Relaxed structures: Ti9ZnIn2

One point defect at a time was put into Ti9ZnIn2: Ti vacancy (site 2 of 4); Ti vacancy (site 4 of 4). The perfect cell has 24 atoms. Its lattice was held, and the atoms relaxed.

A neutral Ti vacancy (site 2 of 4) in Ti9ZnIn2 (P4/mmm), 24-atom cell, relaxed in r2SCAN:
{"group": "Fmmm", "cell": {"a": 8.222, "b": 8.222, "c": 24.551}, "sites": [["In", "16m", 0, 0.2421, 0.4166], ["Ti", "4a", 0, 0, 0], ["Ti", "8d", 0.25, 0, 0.25], ["Ti", "8e", 0.25, 0.25, 0], ["Ti", "8i", 0, 0, 0.1706], ["Ti", "8i", 0, 0, 0.3282], ["Ti", "16j", 0.25, 0.25, 0.1692], ["Ti", "16n", 0.242, 0, 0.086], ["Zn", "8c", 0, 0.25, 0.25]]}

A neutral Ti vacancy (site 2 of 4) in Ti9ZnIn2 (P4/mmm), 24-atom cell, relaxed in PBEsol:
{"group": "Fmmm", "cell": {"a": 8.136, "b": 8.136, "c": 24.297}, "sites": [["In", "16m", 0, 0.2405, 0.4166], ["Ti", "4a", 0, 0, 0], ["Ti", "8d", 0.25, 0, 0.25], ["Ti", "8e", 0.25, 0.25, 0], ["Ti", "8i", 0, 0, 0.1704], ["Ti", "8i", 0, 0, 0.3278], ["Ti", "16j", 0.25, 0.25, 0.1694], ["Ti", "16n", 0.241, 0, 0.0854], ["Zn", "8c", 0, 0.25, 0.25]]}

A neutral Ti vacancy (site 4 of 4) in Ti9ZnIn2 (P4/mmm), 24-atom cell, relaxed in r2SCAN:
23
Lattice="4.1108 4.1108 0 4.1108 -4.1108 0 0 -4.1108 -12.2756" pbc="T T T"
Ti 4.111 -4.088 -12.259
Zn 2.067 -2.055 -12.256
Zn 6.155 -2.055 -12.256
Ti 4.111 -0.023 -12.259
Ti 2.055 -4.111 -10.347
Ti 6.166 -4.111 -10.347
Ti 4.111 -2.055 -10.318
In 1.979 -2.055 -8.292
In 6.242 -2.055 -8.292
Ti 4.111 -4.032 -8.233
Ti 4.111 -0.079 -8.233
Ti 2.055 -4.111 -6.176
Ti 6.166 -4.111 -6.176
Ti 4.111 -2.055 -6.156
Ti 4.111 2.055 -6.103
Ti 4.111 -4.115 -4.033
In 2.061 -2.055 -4.039
In 6.16 -2.055 -4.039
Ti 4.111 0.004 -4.033
Ti 4.111 -2.055 -1.955
Ti 4.111 2.055 -1.967
Ti 2.055 0 -1.876
Ti 6.166 0 -1.876

A neutral Ti vacancy (site 4 of 4) in Ti9ZnIn2 (P4/mmm), 24-atom cell, relaxed in PBEsol:
23
Lattice="4.0679 4.0679 0 4.0679 -4.0679 0 0 -4.0679 -12.1483" pbc="T T T"
Ti 4.068 -4.056 -12.123
Zn 2.039 -2.034 -12.125
Zn 6.097 -2.034 -12.125
Ti 4.068 -0.012 -12.123
Ti 2.034 -4.068 -10.24
Ti 6.102 -4.068 -10.24
Ti 4.068 -2.034 -10.211
Ti 4.068 -3.979 -8.157
In 1.943 -2.034 -8.21
In 6.192 -2.034 -8.21
Ti 4.068 -0.089 -8.157
Ti 2.034 -4.068 -6.111
Ti 6.102 -4.068 -6.111
Ti 4.068 -2.034 -6.099
Ti 4.068 2.034 -6.032
Ti 4.068 -4.076 -3.994
In 2.044 -2.034 -3.996
In 6.092 -2.034 -3.996
Ti 4.068 0.008 -3.994
Ti 4.068 -2.034 -1.931
Ti 2.034 0 -1.857
Ti 6.102 0 -1.857
Ti 4.068 2.034 -1.947
